Relaxed structures: Y3AuAl3Si2

Films of Y3AuAl3Si2 with (10-10) faces were cut to different thicknesses. Each has the bulk's composition, and bare surfaces. Indices refer to the conventional cell of the ordered crystal (P-62m). The in-plane lattice was held at the bulk's, and all atoms relaxed.

Y3AuAl3Si2 (P-62m), relaxed in PBEsol:
{"group": "P-62m", "cell": {"a": 6.9, "c": 4.212}, "sites": [["Al", "3g", 0, 0.243, 0.5], ["Au", "1a", 0, 0, 0], ["Si", "2d", "1/3", "2/3", 0.5], ["Y", "3f", 0, 0.5816, 0]]}

Y3AuAl3Si2 (P-62m), relaxed in r2SCAN+SOC:
{"group": "P-62m", "cell": {"a": 6.95, "c": 4.243}, "sites": [["Al", "3g", 0, 0.2407, 0.5], ["Au", "1a", 0, 0, 0], ["Si", "2d", "1/3", "2/3", 0.5], ["Y", "3f", 0, 0.5825, 0]]}

The (10-10) surface of Y3AuAl3Si2 (P-62m), 6.0 Å film, relaxed in r2SCAN:
9
Lattice="6.9511 0 0 0 4.2488 0 0 0 18.0026" pbc="T T F"
Y 1.968 0 6.515
Si 0.07 2.124 6.996
Al 4.347 2.124 7.542
Au 3.445 0 9.001
Y 6.366 0 9.001
Al 1.746 2.124 9.001
Al 4.347 2.124 10.461
Si 0.07 2.124 11.007
Y 1.968 0 11.488

The (10-10) surface of Y3AuAl3Si2 (P-62m), 6.0 Å film, relaxed in PBEsol:
9
Lattice="6.9001 0 0 0 4.2118 0 0 0 18.0026" pbc="T T F"
Y 1.954 0 6.538
Si 0.067 2.106 7.004
Al 4.321 2.106 7.537
Au 3.42 0 9.001
Y 6.318 0 9.001
Al 1.728 2.106 9.001
Al 4.321 2.106 10.466
Si 0.067 2.106 10.999
Y 1.954 0 11.464

The (10-10) surface of Y3AuAl3Si2 (P-62m), 6.0 Å film, relaxed in r2SCAN+SOC:
9
Lattice="6.9502 0 0 0 4.2427 0 0 0 18.0026" pbc="T T F"
Y 1.971 0 6.515
Si 0.071 2.121 6.997
Al 4.343 2.121 7.544
Au 3.443 0 9.001
Y 6.363 0 9.001
Al 1.75 2.121 9.001
Al 4.343 2.121 10.458
Si 0.071 2.121 11.006
Y 1.971 0 11.487

The (10-10) surface of Y3AuAl3Si2 (P-62m), 12.0 Å film, relaxed in r2SCAN:
18
Lattice="6.9511 0 0 0 4.2488 0 0 0 23.9785" pbc="T T F"
Y 2.049 0 6.527
Si 0.123 2.124 7.007
Al 4.339 2.124 7.464
Y 6.362 0 8.936
Au 3.456 0 9.05
Al 1.771 2.124 9.003
Al 4.273 2.124 10.42
Si 6.941 2.124 10.99
Y 1.965 0 11.543
Y 5.44 0 12.436
Si 3.465 2.124 12.989
Al 0.798 2.124 13.559
Au 6.932 0 14.929
Y 2.886 0 15.042
Al 5.247 2.124 14.975
Al 0.864 2.124 16.515
Si 3.599 2.124 16.971
Y 5.525 0 17.451

The (10-10) surface of Y3AuAl3Si2 (P-62m), 12.0 Å film, relaxed in PBEsol:
18
Lattice="6.9001 0 0 0 4.2118 0 0 0 23.9785" pbc="T T F"
Y 2.016 0 6.565
Si 0.109 2.106 7.033
Al 4.312 2.106 7.475
Y 6.321 0 8.967
Al 1.754 2.106 9.016
Au 3.432 0 9.057
Al 4.26 2.106 10.439
Si 6.888 2.106 10.996
Y 1.958 0 11.538
Y 5.408 0 12.441
Si 3.438 2.106 12.982
Al 0.81 2.106 13.539
Au 6.882 0 14.921
Y 2.871 0 15.011
Al 5.204 2.106 14.962
Al 0.862 2.106 16.504
Si 3.559 2.106 16.945
Y 5.466 0 17.413

The (10-10) surface of Y3AuAl3Si2 (P-62m), 12.0 Å film, relaxed in r2SCAN+SOC:
18
Lattice="6.9502 0 0 0 4.2427 0 0 0 23.9785" pbc="T T F"
Y 2.054 0 6.529
Si 0.124 2.121 7.007
Al 4.337 2.121 7.466
Y 6.36 0 8.934
Al 1.775 2.121 9.002
Au 3.455 0 9.054
Al 4.27 2.121 10.417
Si 6.938 2.121 10.989
Y 1.963 0 11.543
Y 5.438 0 12.436
Si 3.463 2.121 12.99
Al 0.795 2.121 13.562
Au 6.931 0 14.924
Y 2.884 0 15.045
Al 5.25 2.121 14.976
Al 0.862 2.121 16.513
Si 3.6 2.121 16.971
Y 5.529 0 17.449

The (10-10) surface of Y3AuAl3Si2 (P-62m), 17.9 Å film, relaxed in r2SCAN:
27
Lattice="6.9511 0 0 0 4.2488 0 0 0 29.9544" pbc="T T F"
Y 2.077 0 6.524
Si 0.155 2.124 7.009
Al 4.382 2.124 7.471
Y 6.392 0 8.935
Au 3.487 0 9.033
Al 1.803 2.124 9.012
Al 4.306 2.124 10.419
Si 6.943 2.124 11.006
Y 1.983 0 11.517
Y 5.438 0 12.46
Si 3.434 2.124 12.98
Al 0.785 2.124 13.541
Y 2.846 0 14.977
Au 6.888 0 14.977
Al 5.214 2.124 14.977
Al 0.785 2.124 16.413
Si 3.434 2.124 16.974
Y 5.438 0 17.495
Y 1.983 0 18.437
Si 6.943 2.124 18.949
Al 4.306 2.124 19.535
Au 3.487 0 20.922
Al 1.803 2.124 20.943
Y 6.392 0 21.019
Al 4.382 2.124 22.483
Si 0.155 2.124 22.945
Y 2.077 0 23.431

The (10-10) surface of Y3AuAl3Si2 (P-62m), 17.9 Å film, relaxed in PBEsol:
27
Lattice="6.9001 0 0 0 4.2118 0 0 0 29.9544" pbc="T T F"
Y 2.044 0 6.585
Si 0.139 2.106 7.058
Al 4.348 2.106 7.504
Y 6.346 0 8.984
Al 1.781 2.106 9.049
Au 3.46 0 9.068
Al 4.283 2.106 10.461
Si 6.892 2.106 11.027
Y 1.97 0 11.541
Y 5.403 0 12.474
Si 3.413 2.106 12.991
Al 0.795 2.106 13.542
Y 2.837 0 14.977
Au 6.844 0 14.977
Al 5.171 2.106 14.977
Al 0.795 2.106 16.412
Si 3.413 2.106 16.964
Y 5.403 0 17.48
Y 1.97 0 18.414
Si 6.892 2.106 18.928
Al 4.283 2.106 19.493
Au 3.46 0 20.886
Al 1.781 2.106 20.906
Y 6.346 0 20.971
Al 4.348 2.106 22.451
Si 0.139 2.106 22.897
Y 2.044 0 23.369

The (10-10) surface of Y3AuAl3Si2 (P-62m), 17.9 Å film, relaxed in r2SCAN+SOC:
27
Lattice="6.9502 0 0 0 4.2427 0 0 0 29.9544" pbc="T T F"
Y 2.083 0 6.525
Si 0.157 2.121 7.008
Al 4.38 2.121 7.471
Y 6.39 0 8.931
Au 3.488 0 9.037
Al 1.808 2.121 9.009
Al 4.305 2.121 10.415
Si 6.94 2.121 11.003
Y 1.982 0 11.516
Y 5.437 0 12.459
Si 3.432 2.121 12.982
Al 0.781 2.121 13.545
Y 2.842 0 14.977
Au 6.883 0 14.977
Al 5.213 2.121 14.977
Al 0.781 2.121 16.41
Si 3.432 2.121 16.973
Y 5.437 0 17.496
Y 1.982 0 18.439
Si 6.94 2.121 18.952
Al 4.305 2.121 19.54
Au 3.488 0 20.918
Al 1.808 2.121 20.946
Y 6.39 0 21.023
Al 4.38 2.121 22.484
Si 0.157 2.121 22.946
Y 2.083 0 23.43
